Crystal record: Sr3Zr2SnO9 (P4/mmm)

Sr3Zr2SnO9 was derived from Pb3Ti2SnO9 (P4/mmm; itself made from PbTiO3 by substitution) by replacing Pb by Sr, then replacing Ti by Zr.

We optimised the atoms and lattice with plane-wave PBEsol in VASP, keeping the symmetry. For comparison we relaxed it with the machine-learned potential SevenNet-l3i5.

Computing times, on virtual CPUs of a shared server
Method | k-points | One run
PBEsol (VASP) | 8×8×3 | 4.2 min on 2 CPUs
SevenNet-l3i5 | n/a | under 1 s on 1 CPU
One run is the wall time to compute the 15-atom cell from scratch, at fixed geometry with those k-points, plus any analysis of its bands, orbitals and charges, which differs between methods.

A machine-learned potential finds that this structure, once disturbed, distorts and gains at least 10 meV per atom. In PBEsol, the valence edge lies off the points of symmetry and was only roughly located, which at times puts the hole mass 10% or more off.

Tetragonal, P4/mmm (No. 123), with a = 4.120 Å, c = 12.284 Å
O 2f (0, 1/2, 0), 2h (1/2, 1/2, 0.1640), 4i (0, 1/2, 0.3330), 1d (1/2, 1/2, 1/2)
Zr 2h (1/2, 1/2, 0.3322)
Sn 1c (1/2, 1/2, 0)
Sr 2g (0, 0, 0.1627), 1b (0, 0, 1/2)

Zr has 6 O at 2.06 to 2.07 Å; Sn has 6 O at 2.01 to 2.06 Å.

At 0 K, SevenNet-l3i5 finds it unstable, with imaginary vibration at the zone centre (down to 60i cm⁻¹).

Band gap (eV): PBEsol gives 2.97
Formation energy (eV/atom): PBEsol gives −3.018, SevenNet-l3i5 gives −2.858
Volume per atom (Å³): PBEsol gives 13.90, SevenNet-l3i5 gives 14.51
Bulk modulus (GPa): SevenNet-l3i5 gives 150
Harmonic-mean electron mass (m_e): PBEsol gives 0.426
Harmonic-mean hole mass (m_e): PBEsol gives 1.45

In PBEsol the gap is indirect; the valence edge is mainly O p.